Relaxed structures: Ge2BiSb3Te8

A uniaxial stress strained Ge2BiSb3Te8 along [010]. Positive strain is tensile. Indices refer to the conventional cell of the ordered crystal (Cm). On the hexagonal axes of the simpler crystal in which Sb and Bi aren't told apart, [010] is of the type <11-20>. The atoms and the rest of the lattice relaxed, so that the only stress is the imposed one.

Ge2BiSb3Te8 (Cm), relaxed in PBEsol (VASP):
{"group": "Cm", "cell": {"a": 26.295, "b": 4.251, "c": 7.385, "beta": 95.39}, "sites": [["Bi", "2a", 0.2131, 0, 0.0788], ["Ge", "2a", 0.0008, 0.5, 0.5004], ["Ge", "2a", 0.4992, 0.5, 0.9971], ["Sb", "2a", 0.2111, 0.5, 0.5763], ["Sb", "2a", 0.2901, 0, 0.4375], ["Sb", "2a", 0.2923, 0.5, 0.9243], ["Te", "2a", 0.0575, 0, 0.3445], ["Te", "2a", 0.0596, 0.5, 0.8451], ["Te", "2a", 0.1439, 0.5, 0.2217], ["Te", "2a", 0.1443, 0, 0.7129], ["Te", "2a", 0.3558, 0.5, 0.2893], ["Te", "2a", 0.3612, 0, 0.7926], ["Te", "2a", 0.4354, 0, 0.1407], ["Te", "2a", 0.4356, 0.5, 0.6388]]}

Ge2BiSb3Te8 (Cm), -3% uniaxial strain along [010], relaxed in PBEsol (VASP):
{"group": "Cm", "cell": {"a": 26.569, "b": 4.122, "c": 7.468, "beta": 96.45}, "sites": [["Bi", "2a", 0.2127, 0, 0.08], ["Ge", "2a", 0.0004, 0.5, 0.5001], ["Ge", "2a", 0.4994, 0.5, 0.9971], ["Sb", "2a", 0.2113, 0.5, 0.5769], ["Sb", "2a", 0.2906, 0, 0.4329], ["Sb", "2a", 0.2917, 0.5, 0.9209], ["Te", "2a", 0.0577, 0, 0.3471], ["Te", "2a", 0.0597, 0.5, 0.8476], ["Te", "2a", 0.1431, 0.5, 0.2199], ["Te", "2a", 0.1444, 0, 0.7114], ["Te", "2a", 0.3565, 0.5, 0.2875], ["Te", "2a", 0.3606, 0, 0.7913], ["Te", "2a", 0.4358, 0, 0.1446], ["Te", "2a", 0.436, 0.5, 0.6429]]}

Ge2BiSb3Te8 (Cm), -3% uniaxial strain along [010], relaxed in r2SCAN (VASP):
{"group": "Cm", "cell": {"a": 27.884, "b": 4.161, "c": 7.537, "beta": 95.97}, "sites": [["Bi", "2a", 0.2168, 0, 0.098], ["Ge", "2a", 0.4974, 0, 0.4787], ["Ge", "2a", 0.4977, 0.5, 0.9779], ["Sb", "2a", 0.2209, 0.5, 0.5978], ["Sb", "2a", 0.2925, 0, 0.4348], ["Sb", "2a", 0.2928, 0.5, 0.9296], ["Te", "2a", 0.0493, 0, 0.3251], ["Te", "2a", 0.0503, 0.5, 0.8242], ["Te", "2a", 0.1522, 0.5, 0.2239], ["Te", "2a", 0.1567, 0, 0.7072], ["Te", "2a", 0.3579, 0.5, 0.3102], ["Te", "2a", 0.3586, 0, 0.8076], ["Te", "2a", 0.4283, 0, 0.142], ["Te", "2a", 0.4284, 0.5, 0.643]]}

Ge2BiSb3Te8 (Cm), -1.5% uniaxial strain along [010], relaxed in PBEsol (VASP):
{"group": "Cm", "cell": {"a": 26.43, "b": 4.186, "c": 7.436, "beta": 95.94}, "sites": [["Bi", "2a", 0.2129, 0, 0.0798], ["Ge", "2a", 0.0006, 0.5, 0.5002], ["Ge", "2a", 0.4994, 0.5, 0.9973], ["Sb", "2a", 0.2112, 0.5, 0.577], ["Sb", "2a", 0.2904, 0, 0.4341], ["Sb", "2a", 0.2919, 0.5, 0.9216], ["Te", "2a", 0.0577, 0, 0.346], ["Te", "2a", 0.0597, 0.5, 0.8465], ["Te", "2a", 0.1434, 0.5, 0.2201], ["Te", "2a", 0.1444, 0, 0.7116], ["Te", "2a", 0.3562, 0.5, 0.2885], ["Te", "2a", 0.3609, 0, 0.7921], ["Te", "2a", 0.4356, 0, 0.1435], ["Te", "2a", 0.4359, 0.5, 0.6417]]}

Ge2BiSb3Te8 (Cm), -1.5% uniaxial strain along [010], relaxed in r2SCAN (VASP):
{"group": "Cm", "cell": {"a": 28.29, "b": 4.225, "c": 7.424, "beta": 94.71}, "sites": [["Bi", "2a", 0.2265, 0, 0.08], ["Ge", "2a", 0.0015, 0.5, 0.5112], ["Ge", "2a", 0.4946, 0.5, 0.9962], ["Sb", "2a", 0.2078, 0.5, 0.5635], ["Sb", "2a", 0.2901, 0, 0.4473], ["Sb", "2a", 0.2965, 0.5, 0.9171], ["Te", "2a", 0.0471, 0, 0.3445], ["Te", "2a", 0.0501, 0.5, 0.8496], ["Te", "2a", 0.1529, 0, 0.7211], ["Te", "2a", 0.1561, 0.5, 0.2177], ["Te", "2a", 0.3455, 0.5, 0.2763], ["Te", "2a", 0.3727, 0, 0.8019], ["Te", "2a", 0.4271, 0, 0.1422], ["Te", "2a", 0.4314, 0.5, 0.6314]]}

Ge2BiSb3Te8 (Cm), +1.5% uniaxial strain along [010], relaxed in PBEsol (VASP):
{"group": "Cm", "cell": {"a": 26.14, "b": 4.314, "c": 7.354, "beta": 94.91}, "sites": [["Bi", "2a", 0.2866, 0.5, 0.9218], ["Ge", "2a", 0.0009, 0, 0.0028], ["Ge", "2a", 0.4991, 0, 0.4999], ["Sb", "2a", 0.2077, 0, 0.0742], ["Sb", "2a", 0.2101, 0.5, 0.5606], ["Sb", "2a", 0.2889, 0, 0.4242], ["Te", "2a", 0.0645, 0, 0.3626], ["Te", "2a", 0.0647, 0.5, 0.8604], ["Te", "2a", 0.1388, 0.5, 0.2071], ["Te", "2a", 0.1445, 0, 0.71], ["Te", "2a", 0.3557, 0.5, 0.2863], ["Te", "2a", 0.3558, 0, 0.7779], ["Te", "2a", 0.4404, 0, 0.1558], ["Te", "2a", 0.4424, 0.5, 0.6564]]}

Ge2BiSb3Te8 (Cm), +3% uniaxial strain along [010], relaxed in PBEsol (VASP):
{"group": "Cm", "cell": {"a": 25.8, "b": 4.377, "c": 7.311, "beta": 94.09}, "sites": [["Bi", "2a", 0.2135, 0, 0.0717], ["Ge", "2a", 0.0006, 0.5, 0.5018], ["Ge", "2a", 0.4992, 0.5, 0.999], ["Sb", "2a", 0.2121, 0.5, 0.5705], ["Sb", "2a", 0.2886, 0, 0.442], ["Sb", "2a", 0.2916, 0.5, 0.9293], ["Te", "2a", 0.0582, 0, 0.348], ["Te", "2a", 0.06, 0.5, 0.8483], ["Te", "2a", 0.1438, 0, 0.716], ["Te", "2a", 0.1439, 0.5, 0.2252], ["Te", "2a", 0.3555, 0.5, 0.2849], ["Te", "2a", 0.3606, 0, 0.7869], ["Te", "2a", 0.4359, 0, 0.139], ["Te", "2a", 0.4363, 0.5, 0.6374]]}

Ge2BiSb3Te8 (Cm), +3% uniaxial strain along [010], relaxed in r2SCAN (VASP):
{"group": "Cm", "cell": {"a": 26.841, "b": 4.418, "c": 7.419, "beta": 93.99}, "sites": [["Bi", "2a", 0.219, 0, 0.0964], ["Ge", "2a", 0.0013, 0.5, 0.4886], ["Ge", "2a", 0.4981, 0.5, 0.9863], ["Sb", "2a", 0.2117, 0.5, 0.5909], ["Sb", "2a", 0.29, 0, 0.4453], ["Sb", "2a", 0.2941, 0.5, 0.9276], ["Te", "2a", 0.0525, 0, 0.3244], ["Te", "2a", 0.0549, 0.5, 0.8241], ["Te", "2a", 0.1491, 0, 0.717], ["Te", "2a", 0.1517, 0.5, 0.2279], ["Te", "2a", 0.3521, 0.5, 0.3014], ["Te", "2a", 0.3637, 0, 0.8087], ["Te", "2a", 0.4306, 0.5, 0.629], ["Te", "2a", 0.4312, 0, 0.1324]]}

Ge2BiSb3Te8 (Cm), +3% uniaxial strain along [010], other dimensions held, relaxed in PBEsol (VASP):
{"group": "Cm", "cell": {"a": 26.315, "b": 4.377, "c": 7.382, "beta": 95.39}, "sites": [["Bi", "2a", 0.2137, 0, 0.0773], ["Ge", "2a", 0.0012, 0.5, 0.5005], ["Ge", "2a", 0.499, 0.5, 0.9979], ["Sb", "2a", 0.2108, 0.5, 0.575], ["Sb", "2a", 0.2902, 0, 0.4388], ["Sb", "2a", 0.293, 0.5, 0.9245], ["Te", "2a", 0.0568, 0, 0.3451], ["Te", "2a", 0.0589, 0.5, 0.8453], ["Te", "2a", 0.1451, 0, 0.7102], ["Te", "2a", 0.1453, 0.5, 0.2184], ["Te", "2a", 0.3549, 0.5, 0.292], ["Te", "2a", 0.3617, 0, 0.7953], ["Te", "2a", 0.4346, 0, 0.1407], ["Te", "2a", 0.4347, 0.5, 0.6389]]}

Ge2BiSb3Te8 (Cm), +3% uniaxial strain along [010], other dimensions held, relaxed in r2SCAN (VASP):
{"group": "Cm", "cell": {"a": 27.904, "b": 4.418, "c": 7.412, "beta": 94.26}, "sites": [["Bi", "2a", 0.2267, 0, 0.0765], ["Ge", "2a", 0.002, 0.5, 0.5072], ["Ge", "2a", 0.4951, 0.5, 0.9986], ["Sb", "2a", 0.2072, 0.5, 0.5624], ["Sb", "2a", 0.2899, 0, 0.4454], ["Sb", "2a", 0.2966, 0.5, 0.92], ["Te", "2a", 0.048, 0, 0.3461], ["Te", "2a", 0.0497, 0.5, 0.8475], ["Te", "2a", 0.153, 0, 0.715], ["Te", "2a", 0.1568, 0.5, 0.2139], ["Te", "2a", 0.3445, 0.5, 0.2807], ["Te", "2a", 0.3729, 0, 0.8053], ["Te", "2a", 0.4273, 0, 0.1447], ["Te", "2a", 0.4302, 0.5, 0.6366]]}
